Relaxed structures: TaPtSe4

In TaPtSe4, every Se atom was replaced by S or Te. Each began in the structure of TaPtSe4, and the atoms and the lattice relaxed within its symmetry.

TaPtS4 (P2/m), held on the lattice of TaPtSe4, relaxed in r2SCAN+D3(BJ) (VASP):
{"group": "P2/m", "cell": {"a": 5.956, "b": 3.643, "c": 6.276, "beta": 90.23}, "sites": [["Pt", "1a", 0, 0, 0], ["S", "2m", 0.2243, 0, 0.6744], ["S", "2n", 0.2134, 0.5, 0.1656], ["Ta", "1f", 0, 0.5, 0.5]]}

TaPtS4 (P2/m), held on the lattice of TaPtSe4, relaxed in rev-vdW-DF2 (VASP):
{"group": "P2/m", "cell": {"a": 5.904, "b": 3.65, "c": 6.286, "beta": 90.38}, "sites": [["Pt", "1a", 0, 0, 0], ["S", "2m", 0.229, 0, 0.6743], ["S", "2n", 0.2178, 0.5, 0.1657], ["Ta", "1f", 0, 0.5, 0.5]]}
